Relaxed structures: Na3GaI4

A uniaxial stress strained Na3GaI4 along [110]. Positive strain is tensile. The atoms and the rest of the lattice relaxed, so that the only stress is the imposed one.

Na3GaI4 (I4/mmm), relaxed in HSE06 (VASP):
{"group": "I4/mmm", "cell": {"a": 6.541, "c": 13.087}, "sites": [["Ga", "2b", 0, 0, 0.5], ["I", "4c", 0, 0.5, 0], ["I", "4e", 0, 0, 0.2458], ["Na", "2a", 0, 0, 0], ["Na", "4d", 0, 0.5, 0.25]]}

Na3GaI4 (I4/mmm), relaxed in PBEsol (Quantum ESPRESSO):
{"group": "I4/mmm", "cell": {"a": 6.409, "c": 12.856}, "sites": [["Ga", "2b", 0, 0, 0.5], ["I", "4c", 0, 0.5, 0], ["I", "4e", 0, 0, 0.2483], ["Na", "2a", 0, 0, 0], ["Na", "4d", 0, 0.5, 0.25]]}

Na3GaI4 (I4/mmm), relaxed in AM05 (SIESTA):
{"group": "I4/mmm", "cell": {"a": 6.514, "c": 13.067}, "sites": [["Ga", "2b", 0, 0, 0.5], ["I", "4c", 0, 0.5, 0], ["I", "4e", 0, 0, 0.2478], ["Na", "2a", 0, 0, 0], ["Na", "4d", 0, 0.5, 0.25]]}

Na3GaI4 (I4/mmm), -3% uniaxial strain along [110], relaxed in HSE06 (VASP):
{"group": "Fmmm", "cell": {"a": 8.973, "b": 9.378, "c": 13.102}, "sites": [["Ga", "4b", 0, 0, 0.5], ["I", "8e", 0.25, 0.25, 0], ["I", "8i", 0, 0, 0.2459], ["Na", "4a", 0, 0, 0], ["Na", "8f", 0.25, 0.25, 0.25]]}

Na3GaI4 (I4/mmm), -3% uniaxial strain along [110], relaxed in PBEsol (Quantum ESPRESSO):
{"group": "Fmmm", "cell": {"a": 8.792, "b": 9.231, "c": 12.876}, "sites": [["Ga", "4b", 0, 0, 0.5], ["I", "8e", 0.25, 0.25, 0], ["I", "8i", 0, 0, 0.2485], ["Na", "4a", 0, 0, 0], ["Na", "8f", 0.25, 0.25, 0.25]]}

Na3GaI4 (I4/mmm), -3% uniaxial strain along [110], relaxed in r2SCAN (VASP):
{"group": "Fmmm", "cell": {"a": 8.9, "b": 9.324, "c": 13.021}, "sites": [["Ga", "4b", 0, 0, 0.5], ["I", "8e", 0.25, 0.25, 0], ["I", "8i", 0, 0, 0.246], ["Na", "4a", 0, 0, 0], ["Na", "8f", 0.25, 0.25, 0.25]]}

Na3GaI4 (I4/mmm), -3% uniaxial strain along [110], relaxed in AM05 (SIESTA):
{"group": "Fmmm", "cell": {"a": 8.936, "b": 9.368, "c": 13.094}, "sites": [["Ga", "4b", 0, 0, 0.5], ["I", "8e", 0.25, 0.25, 0], ["I", "8i", 0, 0, 0.2479], ["Na", "4a", 0, 0, 0], ["Na", "8f", 0.25, 0.25, 0.25]]}

Na3GaI4 (I4/mmm), -1.5% uniaxial strain along [110], relaxed in HSE06 (VASP):
{"group": "Fmmm", "cell": {"a": 9.112, "b": 9.301, "c": 13.084}, "sites": [["Ga", "4b", 0, 0, 0.5], ["I", "8e", 0.25, 0.25, 0], ["I", "8i", 0, 0, 0.2458], ["Na", "4a", 0, 0, 0], ["Na", "8f", 0.25, 0.25, 0.25]]}

Na3GaI4 (I4/mmm), -1.5% uniaxial strain along [110], relaxed in PBEsol (Quantum ESPRESSO):
{"group": "Fmmm", "cell": {"a": 8.928, "b": 9.146, "c": 12.868}, "sites": [["Ga", "4b", 0, 0, 0.5], ["I", "8e", 0.25, 0.25, 0], ["I", "8i", 0, 0, 0.2484], ["Na", "4a", 0, 0, 0], ["Na", "8f", 0.25, 0.25, 0.25]]}

Na3GaI4 (I4/mmm), -1.5% uniaxial strain along [110], relaxed in r2SCAN (VASP):
{"group": "Fmmm", "cell": {"a": 9.038, "b": 9.248, "c": 13.008}, "sites": [["Ga", "4b", 0, 0, 0.5], ["I", "8e", 0.25, 0.25, 0], ["I", "8i", 0, 0, 0.2459], ["Na", "4a", 0, 0, 0], ["Na", "8f", 0.25, 0.25, 0.25]]}

Na3GaI4 (I4/mmm), -1.5% uniaxial strain along [110], relaxed in AM05 (SIESTA):
{"group": "Fmmm", "cell": {"a": 9.074, "b": 9.288, "c": 13.081}, "sites": [["Ga", "4b", 0, 0, 0.5], ["I", "8e", 0.25, 0.25, 0], ["I", "8i", 0, 0, 0.2479], ["Na", "4a", 0, 0, 0], ["Na", "8f", 0.25, 0.25, 0.25]]}

Na3GaI4 (I4/mmm), +1.5% uniaxial strain along [110], relaxed in HSE06 (VASP):
{"group": "Fmmm", "cell": {"a": 9.184, "b": 9.39, "c": 13.066}, "sites": [["Ga", "4b", 0, 0, 0.5], ["I", "8e", 0.25, 0.25, 0], ["I", "8i", 0, 0, 0.2456], ["Na", "4a", 0, 0, 0], ["Na", "8f", 0.25, 0.25, 0.25]]}

Na3GaI4 (I4/mmm), +1.5% uniaxial strain along [110], relaxed in PBEsol (Quantum ESPRESSO):
{"group": "Fmmm", "cell": {"a": 8.985, "b": 9.2, "c": 12.842}, "sites": [["Ga", "4b", 0, 0, 0.5], ["I", "8e", 0.25, 0.25, 0], ["I", "8i", 0, 0, 0.2482], ["Na", "4a", 0, 0, 0], ["Na", "8f", 0.25, 0.25, 0.25]]}

Na3GaI4 (I4/mmm), +1.5% uniaxial strain along [110], relaxed in r2SCAN (VASP):
{"group": "Fmmm", "cell": {"a": 9.109, "b": 9.313, "c": 12.974}, "sites": [["Ga", "4b", 0, 0, 0.5], ["I", "8e", 0.25, 0.25, 0], ["I", "8i", 0, 0, 0.2458], ["Na", "4a", 0, 0, 0], ["Na", "8f", 0.25, 0.25, 0.25]]}

Na3GaI4 (I4/mmm), +1.5% uniaxial strain along [110], relaxed in AM05 (SIESTA):
{"group": "Fmmm", "cell": {"a": 9.138, "b": 9.35, "c": 13.049}, "sites": [["Ga", "4b", 0, 0, 0.5], ["I", "8e", 0.25, 0.25, 0], ["I", "8i", 0, 0, 0.2477], ["Na", "4a", 0, 0, 0], ["Na", "8f", 0.25, 0.25, 0.25]]}

Na3GaI4 (I4/mmm), +3% uniaxial strain along [110], relaxed in HSE06 (VASP):
{"group": "Fmmm", "cell": {"a": 9.123, "b": 9.529, "c": 13.042}, "sites": [["Ga", "4b", 0, 0, 0.5], ["I", "8e", 0.25, 0.25, 0], ["I", "8i", 0, 0, 0.2455], ["Na", "4a", 0, 0, 0], ["Na", "8f", 0.25, 0.25, 0.25]]}

Na3GaI4 (I4/mmm), +3% uniaxial strain along [110], relaxed in PBEsol (Quantum ESPRESSO):
{"group": "Fmmm", "cell": {"a": 8.91, "b": 9.336, "c": 12.825}, "sites": [["Ga", "4b", 0, 0, 0.5], ["I", "8e", 0.25, 0.25, 0], ["I", "8i", 0, 0, 0.2481], ["Na", "4a", 0, 0, 0], ["Na", "8f", 0.25, 0.25, 0.25]]}

Na3GaI4 (I4/mmm), +3% uniaxial strain along [110], relaxed in r2SCAN (VASP):
{"group": "Fmmm", "cell": {"a": 9.046, "b": 9.451, "c": 12.954}, "sites": [["Ga", "4b", 0, 0, 0.5], ["I", "8e", 0.25, 0.25, 0], ["I", "8i", 0, 0, 0.2457], ["Na", "4a", 0, 0, 0], ["Na", "8f", 0.25, 0.25, 0.25]]}

Na3GaI4 (I4/mmm), +3% uniaxial strain along [110], relaxed in AM05 (SIESTA):
{"group": "Fmmm", "cell": {"a": 9.068, "b": 9.488, "c": 13.028}, "sites": [["Ga", "4b", 0, 0, 0.5], ["I", "8e", 0.25, 0.25, 0], ["I", "8i", 0, 0, 0.2476], ["Na", "4a", 0, 0, 0], ["Na", "8f", 0.25, 0.25, 0.25]]}

Na3GaI4 (I4/mmm), +3% uniaxial strain along [110], other dimensions held, relaxed in HSE06 (VASP):
{"group": "Fmmm", "cell": {"a": 9.251, "b": 9.529, "c": 13.089}, "sites": [["Ga", "4b", 0, 0, 0.5], ["I", "8e", 0.25, 0.25, 0], ["I", "8i", 0, 0, 0.2456], ["Na", "4a", 0, 0, 0], ["Na", "8f", 0.25, 0.25, 0.25]]}

Na3GaI4 (I4/mmm), +3% uniaxial strain along [110], other dimensions held, relaxed in PBEsol (Quantum ESPRESSO):
{"group": "Fmmm", "cell": {"a": 9.064, "b": 9.336, "c": 12.856}, "sites": [["Ga", "4b", 0, 0, 0.5], ["I", "8e", 0.25, 0.25, 0], ["I", "8i", 0, 0, 0.2481], ["Na", "4a", 0, 0, 0], ["Na", "8f", 0.25, 0.25, 0.25]]}

Na3GaI4 (I4/mmm), +3% uniaxial strain along [110], other dimensions held, relaxed in r2SCAN (VASP):
{"group": "Fmmm", "cell": {"a": 9.176, "b": 9.451, "c": 12.993}, "sites": [["Ga", "4b", 0, 0, 0.5], ["I", "8e", 0.25, 0.25, 0], ["I", "8i", 0, 0, 0.2457], ["Na", "4a", 0, 0, 0], ["Na", "8f", 0.25, 0.25, 0.25]]}

Na3GaI4 (I4/mmm), +3% uniaxial strain along [110], other dimensions held, relaxed in AM05 (SIESTA):
{"group": "Fmmm", "cell": {"a": 9.212, "b": 9.488, "c": 13.066}, "sites": [["Ga", "4b", 0, 0, 0.5], ["I", "8e", 0.25, 0.25, 0], ["I", "8i", 0, 0, 0.2476], ["Na", "4a", 0, 0, 0], ["Na", "8f", 0.25, 0.25, 0.25]]}
